Relaxed structures: BaSrZr2O6

Biaxial strain was applied to BaSrZr2O6 in the (001) plane. Positive strain is tensile. The atoms and the rest of the lattice relaxed, so that the only stress is the imposed one.

BaSrZr2O6 (P4/mmm), -0.75% biaxial strain in the (001) plane, relaxed in PBE (VASP):
{"group": "P4/mmm", "cell": {"a": 4.174, "c": 8.443}, "sites": [["Ba", "1c", 0.5, 0.5, 0], ["O", "1a", 0, 0, 0], ["O", "1b", 0, 0, 0.5], ["O", "4i", 0, 0.5, 0.2571], ["Sr", "1d", 0.5, 0.5, 0.5], ["Zr", "2g", 0, 0, 0.2536]]}

BaSrZr2O6 (P4/mmm), +0.75% biaxial strain in the (001) plane, relaxed in PBE (VASP):
{"group": "P4/mmm", "cell": {"a": 4.237, "c": 8.379}, "sites": [["Ba", "1c", 0.5, 0.5, 0], ["O", "1a", 0, 0, 0], ["O", "1b", 0, 0, 0.5], ["O", "4i", 0, 0.5, 0.2567], ["Sr", "1d", 0.5, 0.5, 0.5], ["Zr", "2g", 0, 0, 0.2534]]}

BaSrZr2O6 (P4/mmm), +1.5% biaxial strain in the (001) plane, relaxed in PBE (VASP):
{"group": "P4/mmm", "cell": {"a": 4.268, "c": 8.349}, "sites": [["Ba", "1c", 0.5, 0.5, 0], ["O", "1a", 0, 0, 0], ["O", "1b", 0, 0, 0.5], ["O", "4i", 0, 0.5, 0.2566], ["Sr", "1d", 0.5, 0.5, 0.5], ["Zr", "2g", 0, 0, 0.2533]]}

BaSrZr2O6 (P4/mmm), +1.5% biaxial strain in the (001) plane, other dimensions held, relaxed in PBE (VASP):
{"group": "P4/mmm", "cell": {"a": 4.268, "c": 8.41}, "sites": [["Ba", "1c", 0.5, 0.5, 0], ["O", "1a", 0, 0, 0], ["O", "1b", 0, 0, 0.5], ["O", "4i", 0, 0.5, 0.2566], ["Sr", "1d", 0.5, 0.5, 0.5], ["Zr", "2g", 0, 0, 0.2535]]}
